Relaxed structures: Na2SO3

In Na2SO3, one O atom in 18 was replaced by N or F. All runs used one cell of 36 atoms, in which the atoms and the lattice relaxed.

Na2SO3 (P-3), relaxed in HSE06:
{"group": "P-3", "cell": {"a": 5.472, "c": 6.15}, "sites": [["Na", "1a", 0, 0, 0], ["Na", "1b", 0, 0, 0.5], ["Na", "2d", "1/3", "2/3", 0.8352], ["O", "6g", 0.1214, 0.7378, 0.2332], ["S", "2d", "1/3", "2/3", 0.3328]]}

N substituting for O in Na2SO3 (P-3), 1 in 18, spin-polarized, relaxed in HSE06:
36
Lattice="5.4751 -0.0115 6.1975 -2.7136 4.738 6.1668 -2.7341 -4.7965 6.2032" pbc="T T T"
Na -0.005 0.005 3.09
O -1.358 -1.239 4.746
O 1.795 -0.444 4.676
O -0.453 1.811 4.738
Na 0.014 -0.005 6.184
Na 0.014 3.137 7.111
Na -2.702 -1.609 7.218
Na 2.737 -1.652 7.359
O -1.351 -3.547 7.643
O 0.408 -1.89 7.604
O 3.684 0.519 7.629
O 1.375 1.245 7.637
O -2.311 2.891 7.623
O -1.735 0.535 7.655
S -2.716 1.549 8.228
S 2.742 1.559 8.23
S 0 -3.206 8.262
Na -0.002 -0.027 9.304
S -2.74 -1.663 10.33
S 2.777 -1.636 10.335
S 0.009 3.147 10.468
O 1.41 3.61 10.847
O 1.771 -0.663 10.93
O -3.688 -0.623 10.915
O 2.437 -2.984 10.956
O -1.392 -1.365 10.976
N -0.375 1.792 10.966
Na 0.09 -3.179 11.348
Na -2.759 1.53 11.33
Na 2.647 1.542 11.313
Na -5.432 -0.059 12.382
Na -0.007 -0.082 12.38
O 0.424 -1.916 13.795
O 1.423 1.2 13.765
O -1.754 0.484 13.876
Na 0.053 -0.053 15.455

N substituting for O in Na2SO3 (P-3), 1 in 18, spin-polarized, relaxed in PBEsol:
36
Lattice="5.4689 -0.0113 6.15 -2.7105 4.7317 6.1198 -2.7332 -4.7933 6.1575" pbc="T T T"
Na -0.007 0.006 3.065
O 1.789 -0.424 4.634
O -1.342 -1.232 4.705
O -0.457 1.795 4.7
Na 0.017 -0.004 6.137
Na -2.693 4.729 6.132
Na 0.013 3.135 7.067
Na -2.701 -1.608 7.154
Na 2.731 -1.654 7.279
O 0.406 -1.872 7.547
O -1.367 -3.547 7.593
O -1.726 0.524 7.599
O 3.686 0.506 7.567
O 1.356 1.24 7.591
O -2.308 2.901 7.573
S -0.002 -3.201 8.22
S -2.716 1.545 8.186
S 2.739 1.556 8.186
Na -0.005 -0.034 9.235
S -2.738 -1.665 10.232
S 2.774 -1.635 10.237
S 0.007 3.139 10.372
O 1.757 -0.656 10.846
O -3.692 -0.613 10.83
O 1.427 3.6 10.761
O 2.435 -2.997 10.871
O -1.375 -1.365 10.883
N -0.388 1.775 10.879
Na 2.647 1.537 11.238
Na 0.096 -3.175 11.274
Na -2.76 1.527 11.256
Na -0.012 -0.083 12.285
O 0.424 -1.904 13.693
O 1.405 1.193 13.662
O -1.745 0.473 13.774
Na 0.056 -0.055 15.335

N substituting for O in Na2SO3 (P-3), 1 in 18, spin-polarized, relaxed in r2SCAN:
36
Lattice="5.4566 -0.0049 6.0941 -2.7005 4.7273 6.0656 -2.7215 -4.7734 6.0917" pbc="T T T"
Na -0.007 0.014 3.037
O 1.782 -0.427 4.595
O -1.345 -1.209 4.663
O -0.445 1.797 4.659
Na 0.02 0.005 6.078
Na 0.012 3.131 6.995
Na -2.693 -1.593 7.068
Na 2.736 -1.631 7.182
O -1.351 -3.532 7.515
O 0.407 -1.861 7.46
O -1.716 0.545 7.521
O 3.686 0.531 7.492
O 1.363 1.237 7.513
O -2.314 2.904 7.507
S 0.007 -3.182 8.136
S -2.712 1.548 8.107
S 2.733 1.56 8.115
Na 0.001 -0.037 9.14
S -2.723 -1.647 10.133
S 2.772 -1.62 10.139
S 0.014 3.148 10.274
O 1.747 -0.662 10.75
O -3.674 -0.607 10.736
O 1.419 3.613 10.676
O 2.454 -2.98 10.766
O -1.367 -1.348 10.78
N -0.374 1.785 10.762
Na 0.108 -3.157 11.181
Na -2.758 1.541 11.166
Na 2.642 1.538 11.151
Na -0.01 -0.073 12.168
Na -5.4 -0.05 12.172
O 1.411 1.198 13.519
O 0.417 -1.877 13.572
O -1.73 0.494 13.64
Na 0.069 -0.036 15.19

N substituting for O in Na2SO3 (P-3), 1 in 18, spin-polarized, relaxed in r2SCAN+rVV10:
36
Lattice="5.4302 0.0002 6.0191 -2.6899 4.7118 5.997 -2.7106 -4.7473 6.0147" pbc="T T T"
Na -0.008 0.018 3
O 1.774 -0.413 4.538
O -1.337 -1.194 4.601
O -0.445 1.787 4.599
Na 0.021 0.011 6.003
Na -2.667 4.705 6.014
Na 0.008 3.122 6.916
Na -2.685 -1.579 6.97
Na 2.724 -1.611 7.068
O -1.351 -3.508 7.428
O 0.407 -1.841 7.367
O -1.709 0.547 7.43
O 3.674 0.537 7.4
O 1.351 1.235 7.429
O -2.305 2.905 7.432
S 0.007 -3.16 8.048
S -2.704 1.546 8.024
S 2.719 1.559 8.033
Na -0.001 -0.037 9.025
S -2.713 -1.631 9.997
S 2.756 -1.603 10.001
S 0.01 3.144 10.137
O 2.445 -2.965 10.627
O -1.356 -1.334 10.642
O 1.73 -0.652 10.619
O -3.662 -0.594 10.608
N -0.386 1.782 10.619
O 1.416 3.599 10.55
Na -2.756 1.543 11.045
Na 2.631 1.536 11.031
Na 0.11 -3.131 11.058
Na -0.017 -0.062 12.02
O 0.41 -1.85 13.416
O 1.394 1.206 13.353
O -1.724 0.499 13.48
Na 0.068 -0.022 15.005

F substituting for O in Na2SO3 (P-3), 1 in 18, spin-polarized, relaxed in HSE06:
36
Lattice="5.4106 -0.1086 6.1544 -2.7676 4.6737 6.1259 -2.7852 -4.9209 6.311" pbc="T T T"
Na -0.154 -0.043 3.082
O 1.719 -0.54 4.735
O -0.559 1.771 4.742
O -1.391 -1.314 4.755
Na -0.082 -0.053 6.231
Na 2.582 -1.938 6.993
Na -0.059 3.122 7.011
Na -2.671 -1.771 7.325
O 3.517 0.342 7.515
O -2.37 2.764 7.532
O 0.221 -2.016 7.581
O -1.792 0.413 7.746
O 1.251 1.207 7.668
O -1.421 -3.773 7.849
S 2.665 1.416 8.187
S -2.759 1.474 8.25
S -0.039 -3.328 8.324
Na -0.104 -0.091 9.422
S 0.012 3.482 10.003
S -2.846 -1.859 10.409
S 2.662 -1.84 10.36
O 1.328 3.424 10.746
O 1.669 -0.837 10.937
O -1.489 -1.608 11.049
O -3.749 -0.764 10.973
O 2.344 -3.153 11.079
F -0.523 1.291 11.236
Na 2.5 1.364 11.294
Na -2.735 1.403 11.357
Na 0.007 -3.312 11.496
Na -0.077 -0.384 12.472
Na -5.522 -0.245 12.455
O -1.831 0.351 13.837
O 1.306 0.982 13.803
O 0.341 -2.192 13.861
Na 0.006 -0.22 15.471

F substituting for O in Na2SO3 (P-3), 1 in 18, spin-polarized, relaxed in PBEsol:
36
Lattice="5.3986 -0.1074 6.0994 -2.771 4.6638 6.0804 -2.7829 -4.8985 6.2575" pbc="T T T"
Na -0.152 -0.047 3.057
O -1.373 -1.32 4.711
O 1.689 -0.559 4.71
O -0.553 1.754 4.702
Na -0.086 -0.051 6.18
Na 2.571 -1.914 6.953
Na -0.071 3.122 6.95
Na -2.671 -1.759 7.251
O 3.508 0.331 7.45
O -2.375 2.786 7.477
O 0.215 -1.977 7.558
O 1.225 1.213 7.619
O -1.793 0.412 7.673
O -1.438 -3.757 7.795
S 2.656 1.417 8.142
S -2.761 1.48 8.205
S -0.041 -3.32 8.281
Na -0.105 -0.091 9.33
S -0.016 3.453 9.905
S -2.846 -1.841 10.296
S 2.65 -1.833 10.251
O 1.329 3.419 10.636
O 1.659 -0.813 10.844
O -1.467 -1.582 10.924
O -3.753 -0.739 10.887
O 2.319 -3.156 10.979
F -0.505 1.318 11.136
Na 2.488 1.374 11.209
Na -2.725 1.407 11.272
Na -0.011 -3.32 11.395
Na -0.076 -0.374 12.361
Na -5.529 -0.232 12.352
O -1.829 0.359 13.702
O 1.272 0.991 13.704
O 0.341 -2.157 13.752
Na -0.018 -0.218 15.342

F substituting for O in Na2SO3 (P-3), 1 in 18, spin-polarized, relaxed in r2SCAN:
36
Lattice="5.397 -0.106 6.056 -2.7554 4.655 6.0249 -2.7648 -4.8833 6.1969" pbc="T T T"
Na -0.148 -0.046 3.028
O -1.381 -1.299 4.684
O 1.696 -0.563 4.67
O -0.543 1.746 4.654
Na -0.067 -0.044 6.121
Na 2.577 -1.916 6.867
Na -0.061 3.128 6.889
Na -2.644 -1.743 7.165
O 3.52 0.348 7.383
O -2.364 2.791 7.426
O 0.215 -1.952 7.484
O 1.244 1.213 7.54
O -1.767 0.433 7.597
O -1.404 -3.748 7.706
S 2.66 1.414 8.078
S -2.746 1.479 8.127
S -0.026 -3.289 8.204
Na -0.094 -0.091 9.248
S 0.017 3.466 9.819
S -2.816 -1.834 10.207
S 2.661 -1.83 10.165
O 1.335 3.397 10.577
O 1.653 -0.839 10.756
O -3.729 -0.745 10.791
O 2.349 -3.159 10.876
O -1.455 -1.577 10.853
F -0.505 1.299 11.03
Na 2.501 1.351 11.136
Na -2.716 1.408 11.183
Na 0.018 -3.3 11.314
Na -5.494 -0.233 12.239
Na -0.061 -0.372 12.259
O -1.785 0.398 13.585
O 1.306 0.988 13.56
O 0.361 -2.14 13.654
Na 0.017 -0.215 15.208

F substituting for O in Na2SO3 (P-3), 1 in 18, spin-polarized, relaxed in r2SCAN+rVV10:
36
Lattice="5.3684 -0.1069 5.9843 -2.7471 4.631 5.9579 -2.7534 -4.8557 6.1275" pbc="T T T"
Na -0.144 -0.047 2.994
O -1.372 -1.294 4.621
O 1.678 -0.57 4.618
O -0.536 1.732 4.597
Na -0.067 -0.046 6.048
Na -2.724 4.624 5.973
Na 2.562 -1.898 6.793
Na -0.066 3.114 6.802
Na -2.636 -1.734 7.07
O 3.499 0.339 7.3
O -2.357 2.786 7.348
O 0.209 -1.928 7.413
O -1.763 0.429 7.503
O 1.226 1.206 7.462
O -1.404 -3.728 7.624
S 2.642 1.404 8.001
S -2.735 1.473 8.05
S -0.027 -3.27 8.125
Na -0.098 -0.092 9.138
S 0.005 3.438 9.695
S 2.64 -1.821 10.033
S -2.805 -1.82 10.075
O 1.325 3.37 10.45
O 1.638 -0.831 10.633
O 2.33 -3.149 10.747
O -1.441 -1.56 10.713
O -3.716 -0.735 10.668
F -0.507 1.299 10.901
Na 2.488 1.343 11.023
Na -2.71 1.405 11.066
Na 0.008 -3.291 11.19
Na -0.064 -0.369 12.12
O -1.778 0.401 13.427
O 1.285 0.985 13.417
O 0.354 -2.123 13.508
Na 0.003 -0.218 15.035
